Monoclinic V5NiO9F3 from first principles

The starting structure is that of V2O3F (Amm2), with the V on one of its sites replaced by Ni.

VASP relaxed the atoms and the lattice in PBE+U, with PBE PAW potentials (O, F, V_pv, Ni_pv), a 520 eV cutoff, Gaussian smearing of 0.05 eV, U = 3.25 eV on V d, U = 6.2 eV on Ni d and 3×5×5 k-points along the computed cell's own vectors. r2SCAN was run once at that geometry, with no U, from the same starting spins. The spins are collinear and spin–orbit coupling is left out, so no moment has an orbital part. An atom's moment is the part within a sphere round it, so the atoms' moments needn't add up to the cell's. In a test, such moments on V to Ni lay typically 0.2 to 0.4 μB from measured ordered moments. In a test, a search of spin orders like the one below ended with antiparallel spins for three in four known antiferromagnets, and with parallel ones for seven in eight ferromagnets.

Computing times, on virtual CPUs of a shared server
Method | k-points | Work | Runs | Total CPU time
PBE+U (VASP) | 3×5×5 | 1 cell of 18 atoms, relaxed | 34 | 26 h
r2SCAN (VASP) | 3×5×5 | 1 cell of 18 atoms, fixed geometry | 1 | 2.5 h
A total includes any relaxation, mostly from another method's geometry, and further runs for band edges, spin states, other properties or references, whose cells and meshes can differ.

The PBE+U formation energy is against the pure elements, each relaxed by the same method but with no U on V or Ni. It includes the fitted corrections of Wang et al. (2021) that the Materials Project uses: −0.687 eV for each O, −0.462 eV for each F, −1.700 eV for each V and −2.541 eV for each Ni. In a test on known compounds, such values lay typically 0.05 eV per atom from measured enthalpies, and over 0.18 in one case of ten. It doesn't show whether the crystal is stable against other compounds.

The crystal is monoclinic, Cm (No. 8), with a = 6.886 Å, b = 6.458 Å, c = 8.899 Å, β = 90.0°. These and the sites are of the conventional cell, and the computed one has 18 atoms.

Element | Site | Position | Spin moment in PBE+U (μB) | Spin moment in r2SCAN (μB)
O | 2a | 0.2055, 0, 0.8314 | −0.02 | −0.01
O | 2a | 0.2042, 0, 0.1679 | −0.07 | −0.07
O | 4b | 0.0024, 0.3075, 0.3343 | −0.05 | −0.06
O | 4b | 0.0034, 0.3089, 0.6726 | −0.04 | −0.06
O | 4b | 0.4974, 0.1889, 0.9903 | 0.00 | 0.01
O | 2a | 0.8065, 0, 0.5009 | −0.08 | −0.10
F | 2a | 0.2009, 0, 0.5020 | 0.00 | 0.01
F | 2a | 0.7960, 0, 0.1662 | 0.02 | 0.04
F | 2a | 0.7995, 0, 0.8316 | 0.03 | 0.04
V | 2a | 0.0014, 0, 0.3299 | 1.88 | 1.77
V | 2a | 0.0006, 0, 0.6710 | 1.86 | 1.75
V | 2a | 0.5487, 0, 0.5015 | 1.16 | 1.24
V | 2a | 0.4600, 0, 0.1664 | 1.14 | 1.16
V | 2a | 0.4581, 0, 0.8394 | 0.22 | 0.35
Ni | 2a | 0.0040, 0, 0.9989 | 1.79 | 1.66

Property | Method and value
Net spin moment of the 18-atom cell | PBE+U gives 8.00 μB, r2SCAN gives 8.00 μB
Formation energy | PBE+U gives −2.493 eV/atom
Volume | PBE+U gives 10.99 Å³ per atom

In PBE+U the state given has parallel spins, and a gap at the computed k-points. Its spins started with sizes of 3 μB on V and 1 μB on Ni. The crystal was first relaxed from a start with parallel spins, and two other patterns of signs were then tried at that geometry. The first state was taken further. The nearest other had antiparallel spins that don't cancel, with a net moment of 1.32 μB for this cell, and lay 165 meV per atom of V above it. An order that wasn't tried may lie lower. While the symmetry was kept, the lowest of these states had partly filled d levels and no gap. So it was relaxed again with no symmetry, which lets the d orbitals fill otherwise. That lowered it by 57 meV per atom, and gave the structure and values here. The orders weren't compared again. Any distortions of under 0.02 Å were then averaged out. The crystal started in the space group Amm2 and ended in Cm. That change may belong to this one state at 0 K, and need not be seen in a sample.